Relaxed structures: MgZnO2

Biaxial strain was applied to MgZnO2 in the (0001) plane. Positive strain is tensile. Indices refer to the conventional cell of the ordered crystal (R3m). On the cubic axes of the simpler crystal in which Mg and Zn aren't told apart, (0001) is of the type {111}. The atoms and the rest of the lattice relaxed, so that the only stress is the imposed one.

MgZnO2 (R3m), -1.6% biaxial strain in the (0001) plane, relaxed in PBE (VASP):
{"group": "R3m", "cell": {"a": 3.218, "c": 16.082}, "sites": [["Mg", "3a", 0, 0, 0.4994], ["O", "3a", 0, 0, 0.1259], ["O", "3a", 0, 0, 0.6228], ["Zn", "3a", 0, 0, 0.0019]]}

MgZnO2 (R3m), -0.8% biaxial strain in the (0001) plane, relaxed in PBE (VASP):
{"group": "R3m", "cell": {"a": 3.244, "c": 15.994}, "sites": [["Mg", "3a", 0, 0, 0.501], ["O", "3a", 0, 0, 0.3767], ["O", "3a", 0, 0, 0.8737], ["Zn", "3a", 0, 0, 0.9986]]}

MgZnO2 (R3m), +0.8% biaxial strain in the (0001) plane, relaxed in PBE (VASP):
{"group": "R3m", "cell": {"a": 3.297, "c": 15.821}, "sites": [["Mg", "3a", 0, 0, 0.5018], ["O", "3a", 0, 0, 0.3757], ["O", "3a", 0, 0, 0.8729], ["Zn", "3a", 0, 0, 0.9996]]}

MgZnO2 (R3m), +1.6% biaxial strain in the (0001) plane, relaxed in PBE (VASP):
{"group": "R3m", "cell": {"a": 3.323, "c": 15.736}, "sites": [["Mg", "3a", 0, 0, 0.4978], ["O", "3a", 0, 0, 0.1274], ["O", "3a", 0, 0, 0.6248], ["Zn", "3a", 0, 0, 0.9999]]}

MgZnO2 (R3m), +1.6% biaxial strain in the (0001) plane, other dimensions held, relaxed in PBE (VASP):
{"group": "R3m", "cell": {"a": 3.323, "c": 15.907}, "sites": [["Mg", "3a", 0, 0, 0.4982], ["O", "3a", 0, 0, 0.127], ["O", "3a", 0, 0, 0.6244], ["Zn", "3a", 0, 0, 0.0004]]}
